Relaxed structures: KNiF3

Biaxial strain was applied to KNiF3 in the (001) plane. Positive strain is tensile. The atoms and the rest of the lattice relaxed, so that the only stress is the imposed one.

KNiF3 (Pm-3m), relaxed in PBE (VASP) (doubtful):
{"group": "Pm-3m", "cell": {"a": 4.03}, "sites": [["F", "3c", 0, 0.5, 0.5], ["K", "1a", 0, 0, 0], ["Ni", "1b", 0.5, 0.5, 0.5]]}

KNiF3 (Pm-3m), relaxed in RPBE (SIESTA) (doubtful):
{"group": "Pm-3m", "cell": {"a": 4.107}, "sites": [["F", "3c", 0, 0.5, 0.5], ["K", "1a", 0, 0, 0], ["Ni", "1b", 0.5, 0.5, 0.5]]}

KNiF3 (Pm-3m), -0.8% biaxial strain in the (001) plane, relaxed in PBEsol (GPAW) (doubtful):
{"group": "P4/mmm", "cell": {"a": 3.921, "c": 3.978}, "sites": [["F", "1c", 0.5, 0.5, 0], ["F", "2e", 0, 0.5, 0.5], ["K", "1a", 0, 0, 0], ["Ni", "1d", 0.5, 0.5, 0.5]]}

KNiF3 (Pm-3m), -0.8% biaxial strain in the (001) plane, relaxed in RPBE (SIESTA) (doubtful):
{"group": "P4/mmm", "cell": {"a": 4.075, "c": 4.133}, "sites": [["F", "1c", 0.5, 0.5, 0], ["F", "2e", 0, 0.5, 0.5], ["K", "1a", 0, 0, 0], ["Ni", "1d", 0.5, 0.5, 0.5]]}

KNiF3 (Pm-3m), +0.8% biaxial strain in the (001) plane, relaxed in PBEsol (GPAW) (doubtful):
{"group": "P4/mmm", "cell": {"a": 3.985, "c": 3.93}, "sites": [["F", "1c", 0.5, 0.5, 0], ["F", "2e", 0, 0.5, 0.5], ["K", "1a", 0, 0, 0], ["Ni", "1d", 0.5, 0.5, 0.5]]}

KNiF3 (Pm-3m), +0.8% biaxial strain in the (001) plane, relaxed in RPBE (SIESTA) (doubtful):
{"group": "P4/mmm", "cell": {"a": 4.14, "c": 4.086}, "sites": [["F", "1c", 0.5, 0.5, 0], ["F", "2e", 0, 0.5, 0.5], ["K", "1a", 0, 0, 0], ["Ni", "1d", 0.5, 0.5, 0.5]]}

KNiF3 (Pm-3m), +1.6% biaxial strain in the (001) plane, relaxed in PBEsol (GPAW) (doubtful):
{"group": "P4/mmm", "cell": {"a": 4.016, "c": 3.91}, "sites": [["F", "1c", 0.5, 0.5, 0], ["F", "2e", 0, 0.5, 0.5], ["K", "1a", 0, 0, 0], ["Ni", "1d", 0.5, 0.5, 0.5]]}

KNiF3 (Pm-3m), +1.6% biaxial strain in the (001) plane, relaxed in PBE (VASP) (doubtful):
{"group": "P4/mmm", "cell": {"a": 4.094, "c": 3.983}, "sites": [["F", "1c", 0.5, 0.5, 0], ["F", "2e", 0, 0.5, 0.5], ["K", "1a", 0, 0, 0], ["Ni", "1d", 0.5, 0.5, 0.5]]}

KNiF3 (Pm-3m), +1.6% biaxial strain in the (001) plane, relaxed in r2SCAN (VASP) (doubtful):
{"group": "P4/mmm", "cell": {"a": 4.021, "c": 3.913}, "sites": [["F", "1c", 0.5, 0.5, 0], ["F", "2e", 0, 0.5, 0.5], ["K", "1a", 0, 0, 0], ["Ni", "1d", 0.5, 0.5, 0.5]]}

KNiF3 (Pm-3m), +1.6% biaxial strain in the (001) plane, relaxed in RPBE (SIESTA) (doubtful):
{"group": "P4/mmm", "cell": {"a": 4.173, "c": 4.063}, "sites": [["F", "1c", 0.5, 0.5, 0], ["F", "2e", 0, 0.5, 0.5], ["K", "1a", 0, 0, 0], ["Ni", "1d", 0.5, 0.5, 0.5]]}

KNiF3 (Pm-3m), +1.6% biaxial strain in the (001) plane, other dimensions held, relaxed in PBEsol (GPAW) (doubtful):
{"group": "P4/mmm", "cell": {"a": 4.016, "c": 3.953}, "sites": [["F", "1c", 0.5, 0.5, 0], ["F", "2e", 0, 0.5, 0.5], ["K", "1a", 0, 0, 0], ["Ni", "1d", 0.5, 0.5, 0.5]]}

KNiF3 (Pm-3m), +1.6% biaxial strain in the (001) plane, other dimensions held, relaxed in RPBE (SIESTA) (doubtful):
{"group": "P4/mmm", "cell": {"a": 4.173, "c": 4.108}, "sites": [["F", "1c", 0.5, 0.5, 0], ["F", "2e", 0, 0.5, 0.5], ["K", "1a", 0, 0, 0], ["Ni", "1d", 0.5, 0.5, 0.5]]}
